Hf3Ti3PtAl2 (Amm2)

The starting structure is that of Hf6PtAl2 (P-62m), with half of the Hf replaced by Ti in one ordered arrangement.

The geometry is from PBEsol (Quantum ESPRESSO, 100 Ry cutoff) under symmetry constraints. Single-point runs followed with rSCAN (GPAW). Values from the machine-learned potential MACE-MPA-0 and RPBE (VASP) follow a separate relaxation.

Computing times, on virtual CPUs of a shared server
Method | k-points | One run
PBEsol (Quantum ESPRESSO) | 9×5×5 | 5.7 min on 8 CPUs
RPBE (VASP) | 9×5×5 | not given
rSCAN (GPAW) | 9×5×5 | not given
MACE-MPA-0 | n/a | under 1 s on 1 CPU
One run is the wall time to compute the 9-atom cell from scratch, at fixed geometry with those k-points, plus any analysis of its bands, orbitals and charges, which differs between methods.

A machine-learned potential finds that this structure, once disturbed, distorts and gains at least 5 meV per atom. The density of states is a broadened average over interpolated bands, and can be 20% or more from the value at the Fermi level itself.

The crystal is orthorhombic (Amm2). Its primitive cell in fractional coordinates:
a, b, c = 3.201, 7.691, 7.691 Å; α, β, γ = 120.08°, 90°, 90°
Al 0.5 0.6739 0.3374
Al 0.5 0.3374 0.6739
Ti 0.5 0.7272 0.7272
Ti 0 0.0004 0.6038
Ti 0 0.6038 0.0004
Hf 0.5 0.9992 0.2705
Hf 0.5 0.2705 0.9992
Hf 0 0.4017 0.4017
Pt 0 0.9859 0.9859

Property | Method and value
Formation energy (eV/atom) | PBEsol gives −0.414, MACE-MPA-0 gives −0.401
Volume per atom (Å³) | PBEsol gives 18.20, MACE-MPA-0 gives 18.61, RPBE gives 19.19
Bulk modulus (GPa) | MACE-MPA-0 gives 132
Density of states at E_F (states/eV per atom) | PBEsol gives 0.96, rSCAN gives 0.83, RPBE gives 0.96

It has no band gap in PBEsol, and the states at the Fermi level are mainly Ti d and Hf d.

At 0 K, MACE-MPA-0 finds it unstable, with imaginary vibration in a supercell of 36 atoms (down to 52i cm⁻¹).